Relaxed structures: In3GaSe2S2

In In3GaSe2S2, a fraction x of the In atoms was replaced by Al. Every composition used one cell of 8 atoms with 3 of these sites, and the atoms and the lattice relaxed.

In3GaSe2S2 (Cm), relaxed in rev-vdW-DF2 (VASP):
{"group": "Cm", "cell": {"a": 11.425, "b": 3.957, "c": 9.303, "beta": 110.61}, "sites": [["Ga", "2a", 0.1231, 0, 0.9745], ["In", "2a", 0.1082, 0, 0.4735], ["In", "2a", 0.3828, 0.5, 0.5189], ["In", "2a", 0.3969, 0.5, 0.0078], ["S", "2a", 0.1549, 0.5, 0.84], ["S", "2a", 0.1568, 0.5, 0.3263], ["Se", "2a", 0.3384, 0, 0.6878], ["Se", "2a", 0.3389, 0, 0.1712]]}

In3GaSe2S2 (Cm), relaxed in HSE06+D3 (VASP) (doubtful: it relaxed to a cell whose proportions differ from the given one's by over 8%):
{"group": "Cm", "cell": {"a": 11.088, "b": 3.896, "c": 10.245, "beta": 109.54}, "sites": [["Ga", "2a", 0.1225, 0, 0.9697], ["In", "2a", 0.1056, 0, 0.4666], ["In", "2a", 0.3845, 0.5, 0.5289], ["In", "2a", 0.3983, 0.5, 0.0136], ["S", "2a", 0.1605, 0.5, 0.8529], ["S", "2a", 0.1634, 0.5, 0.3421], ["Se", "2a", 0.3306, 0, 0.6721], ["Se", "2a", 0.3346, 0, 0.1542]]}

In3GaSe2S2 (Cm), relaxed in LDA (SIESTA) (doubtful: it relaxed to a cell whose proportions differ from the given one's by over 8%):
{"group": "Cm", "cell": {"a": 11.405, "b": 3.929, "c": 8.647, "beta": 110.87}, "sites": [["Ga", "2a", 0.1218, 0, 0.9807], ["In", "2a", 0.1126, 0, 0.4875], ["In", "2a", 0.3799, 0.5, 0.5016], ["In", "2a", 0.3952, 0.5, 0.0015], ["S", "2a", 0.1499, 0.5, 0.3186], ["S", "2a", 0.1523, 0.5, 0.8339], ["Se", "2a", 0.3412, 0, 0.1812], ["Se", "2a", 0.3471, 0, 0.6949]]}

AlIn2GaSe2S2 (Cm), relaxed in rev-vdW-DF2 (VASP):
{"group": "Cm", "cell": {"a": 11.132, "b": 3.824, "c": 9.574, "beta": 110.32}, "sites": [["Al", "2a", 0.1265, 0, 0.47], ["Ga", "2a", 0.1162, 0, 0.9697], ["In", "2a", 0.3934, 0.5, 0.0131], ["In", "2a", 0.402, 0.5, 0.5204], ["S", "2a", 0.1512, 0.5, 0.8373], ["S", "2a", 0.1517, 0.5, 0.3425], ["Se", "2a", 0.3294, 0, 0.1717], ["Se", "2a", 0.3296, 0, 0.6753]]}

AlIn2GaSe2S2 (Cm), relaxed in SCAN+rVV10 (VASP):
{"group": "Cm", "cell": {"a": 10.916, "b": 3.787, "c": 9.968, "beta": 109.63}, "sites": [["Al", "2a", 0.1267, 0, 0.4677], ["Ga", "2a", 0.1149, 0, 0.9691], ["In", "2a", 0.3936, 0.5, 0.0164], ["In", "2a", 0.4031, 0.5, 0.523], ["S", "2a", 0.1536, 0.5, 0.8453], ["S", "2a", 0.1548, 0.5, 0.3483], ["Se", "2a", 0.3265, 0, 0.1638], ["Se", "2a", 0.3268, 0, 0.6664]]}

AlIn2GaSe2S2 (Cm), relaxed in HSE06+D3 (VASP) (doubtful: it relaxed to a cell whose proportions differ from the given one's by over 8%):
{"group": "Cm", "cell": {"a": 10.759, "b": 3.779, "c": 10.722, "beta": 108.63}, "sites": [["Al", "2a", 0.1263, 0, 0.4677], ["Ga", "2a", 0.1163, 0, 0.9677], ["In", "2a", 0.3941, 0.5, 0.0198], ["In", "2a", 0.4011, 0.5, 0.5239], ["S", "2a", 0.1577, 0.5, 0.3568], ["S", "2a", 0.1577, 0.5, 0.8545], ["Se", "2a", 0.3232, 0, 0.6556], ["Se", "2a", 0.3235, 0, 0.1539]]}

AlIn2GaSe2S2 (Cm), relaxed in LDA (SIESTA) (doubtful: it relaxed to a cell whose proportions differ from the given one's by over 8%):
{"group": "Cm", "cell": {"a": 11.138, "b": 3.806, "c": 8.846, "beta": 110.79}, "sites": [["Al", "2a", 0.1252, 0, 0.4787], ["Ga", "2a", 0.1166, 0, 0.9723], ["In", "2a", 0.393, 0.5, 0.0053], ["In", "2a", 0.3979, 0.5, 0.511], ["S", "2a", 0.1484, 0.5, 0.3375], ["S", "2a", 0.1488, 0.5, 0.8273], ["Se", "2a", 0.3338, 0, 0.1808], ["Se", "2a", 0.3363, 0, 0.687]]}

Al2InGaSe2S2 (Cm), relaxed in rev-vdW-DF2 (VASP):
{"group": "Cm", "cell": {"a": 10.631, "b": 3.792, "c": 9.991, "beta": 108.45}, "sites": [["Al", "2a", 0.3695, 0.5, 0.53], ["Al", "2a", 0.3838, 0.5, 0.0142], ["Ga", "2a", 0.1107, 0, 0.9699], ["In", "2a", 0.0937, 0, 0.4666], ["S", "2a", 0.1726, 0.5, 0.851], ["S", "2a", 0.1793, 0.5, 0.3428], ["Se", "2a", 0.3434, 0, 0.672], ["Se", "2a", 0.3472, 0, 0.1536]]}

Al2InGaSe2S2 (Cm), relaxed in SCAN+rVV10 (VASP):
{"group": "Cm", "cell": {"a": 10.438, "b": 3.761, "c": 10.392, "beta": 107.71}, "sites": [["Al", "2a", 0.369, 0.5, 0.5289], ["Al", "2a", 0.3837, 0.5, 0.0167], ["Ga", "2a", 0.1111, 0, 0.9713], ["In", "2a", 0.0936, 0, 0.4645], ["S", "2a", 0.1746, 0.5, 0.8589], ["S", "2a", 0.1811, 0.5, 0.3486], ["Se", "2a", 0.3412, 0, 0.663], ["Se", "2a", 0.3456, 0, 0.1481]]}

Al2InGaSe2S2 (Cm), relaxed in HSE06+D3 (VASP):
{"group": "Cm", "cell": {"a": 10.296, "b": 3.745, "c": 11.108, "beta": 106.77}, "sites": [["Al", "2a", 0.3677, 0.5, 0.5277], ["Al", "2a", 0.3841, 0.5, 0.0184], ["Ga", "2a", 0.1128, 0, 0.9713], ["In", "2a", 0.0943, 0, 0.4647], ["S", "2a", 0.178, 0.5, 0.8672], ["S", "2a", 0.1829, 0.5, 0.3566], ["Se", "2a", 0.3374, 0, 0.6532], ["Se", "2a", 0.3429, 0, 0.1409]]}

Al3GaSe2S2 (Cm), relaxed in rev-vdW-DF2 (VASP):
{"group": "Cm", "cell": {"a": 10.207, "b": 3.706, "c": 10.51, "beta": 107.13}, "sites": [["Al", "2a", 0.1171, 0, 0.469], ["Al", "2a", 0.3774, 0.5, 0.0201], ["Al", "2a", 0.3864, 0.5, 0.5227], ["Ga", "2a", 0.1036, 0, 0.9678], ["S", "2a", 0.1707, 0.5, 0.8544], ["S", "2a", 0.1728, 0.5, 0.3575], ["Se", "2a", 0.3358, 0, 0.6549], ["Se", "2a", 0.3363, 0, 0.1536]]}

Al3GaSe2S2 (Cm), relaxed in SCAN+rVV10 (VASP):
{"group": "Cm", "cell": {"a": 10.027, "b": 3.68, "c": 10.919, "beta": 106.25}, "sites": [["Al", "2a", 0.1174, 0, 0.469], ["Al", "2a", 0.3774, 0.5, 0.0201], ["Al", "2a", 0.3847, 0.5, 0.5228], ["Ga", "2a", 0.1055, 0, 0.969], ["S", "2a", 0.173, 0.5, 0.861], ["S", "2a", 0.1744, 0.5, 0.3633], ["Se", "2a", 0.3327, 0, 0.648], ["Se", "2a", 0.3349, 0, 0.1468]]}

Al3GaSe2S2 (Cm), relaxed in HSE06+D3 (VASP):
{"group": "Cm", "cell": {"a": 9.944, "b": 3.671, "c": 11.46, "beta": 105.68}, "sites": [["Al", "2a", 0.1186, 0, 0.4698], ["Al", "2a", 0.3767, 0.5, 0.021], ["Al", "2a", 0.3847, 0.5, 0.5218], ["Ga", "2a", 0.1056, 0, 0.9694], ["S", "2a", 0.1743, 0.5, 0.8672], ["S", "2a", 0.1759, 0.5, 0.3684], ["Se", "2a", 0.3317, 0, 0.6412], ["Se", "2a", 0.3324, 0, 0.1412]]}
